In2TeSe (P63mc)

The starting structure is that of InSe (P6_3/mmc), with 1/2 of the Se replaced by Te in one ordered arrangement.

How was it computed?
The geometry is from r2SCAN+D3(BJ) (VASP, 450 eV cutoff) under symmetry constraints. Single-point runs followed with the hybrid HSE06 (VASP). Values from rev-vdW-DF2 (VASP) follow a separate relaxation.

Computing times, on virtual CPUs of a shared AMD EPYC server
Method | k-points | One run
r2SCAN+D3(BJ) (VASP) | 7×7×2 | not given
r2SCAN+D3(BJ) (GPAW) | 7×7×2 | 85 s on 8 CPUs
rev-vdW-DF2 (VASP) | 7×7×2 | not given
r2SCAN (VASP) | 7×7×2 | not given
HSE06 (VASP) | 4×4×1 | not given
One run is the wall time to compute the 8-atom cell from scratch, at fixed geometry with those k-points, plus any analysis of its bands, orbitals and charges, which differs between methods.

Spin-orbit coupling is left out of the properties listed below, though the crystal holds Te.

Where are the atoms?
The crystal is hexagonal (P63mc). Its primitive cell in fractional coordinates:
a, b, c = 4.172, 4.172, 17.419 Å; α, β, γ = 90°, 90°, 120°
Se 0.3333 0.6667 0.4018
Se 0.6667 0.3333 0.9018
In 0.3333 0.6667 0.6739
In 0.6667 0.3333 0.1739
In 0.6667 0.3333 0.3336
In 0.3333 0.6667 0.8336
Te 0.6667 0.3333 0.5907
Te 0.3333 0.6667 0.0907

What does the calculation predict?
Property | r2SCAN+D3(BJ) | HSE06 | rev-vdW-DF2
Band gap (eV) | 0.58 | 0.87 | 0.03
Formation energy (eV/atom) | −0.537 | n/a | −0.367
Volume per atom (Å³) | 32.82 | n/a | 33.18
Harmonic-mean electron mass (m_e) | 0.102 | n/a | n/a
Harmonic-mean hole mass (m_e) | 0.18 | n/a | n/a

In r2SCAN+D3(BJ) the gap is direct; the valence edge is mainly Se p and Te p.

What is known of its stability?
At 0 K, local-orbital LDA in the program CP2K finds no imaginary vibration at the zone centre.